Relaxed structures: RhCoAl2

Films of RhCoAl2 with (110) faces were cut to different thicknesses. Each has the bulk's composition, and bare surfaces. The in-plane lattice was held at the bulk's, and all atoms relaxed.

RhCoAl2 (P4/mmm), spin-polarized, relaxed in PBE (VASP):
{"group": "P4/mmm", "cell": {"a": 2.94, "c": 5.829}, "sites": [["Al", "2g", 0, 0, 0.2367], ["Co", "1c", 0.5, 0.5, 0], ["Rh", "1d", 0.5, 0.5, 0.5]]}

The (110) surface of RhCoAl2 (P4/mmm), 4.2 Å film, spin-polarized, relaxed in PBE (VASP):
8
Lattice="5.8288 0 0 0 4.1575 0 0 0 15.0788" pbc="T T F"
Al 1.459 2.079 6.408
Al 4.37 2.079 6.408
Rh 2.914 0 6.517
Co 0 0 6.702
Co 0 2.079 8.377
Rh 2.914 2.079 8.562
Al 1.459 0 8.671
Al 4.37 0 8.671

The (110) surface of RhCoAl2 (P4/mmm), 6.2 Å film, spin-polarized, relaxed in PBE (VASP):
12
Lattice="5.8288 0 0 0 4.1575 0 0 0 17.1575" pbc="T T F"
Rh 2.914 0 6.534
Al 1.394 2.079 6.454
Al 4.435 2.079 6.454
Co 0 0 6.614
Al 1.408 0 8.579
Al 4.421 0 8.579
Co 0 2.079 8.579
Rh 2.914 2.079 8.579
Co 0 0 10.543
Rh 2.914 0 10.624
Al 1.394 2.079 10.704
Al 4.435 2.079 10.704

The (110) surface of RhCoAl2 (P4/mmm), 8.3 Å film, spin-polarized, relaxed in PBE (VASP):
16
Lattice="5.8288 0 0 0 4.1575 0 0 0 19.2363" pbc="T T F"
Al 1.394 2.079 6.447
Al 4.435 2.079 6.447
Rh 2.914 0 6.533
Co 0 0 6.607
Al 1.394 0 8.564
Al 4.435 0 8.564
Co 0 2.079 8.616
Rh 2.914 2.079 8.601
Co 0 0 10.62
Rh 2.914 0 10.636
Al 1.394 2.079 10.672
Al 4.435 2.079 10.672
Co 0 2.079 12.63
Rh 2.914 2.079 12.703
Al 1.394 0 12.789
Al 4.435 0 12.789
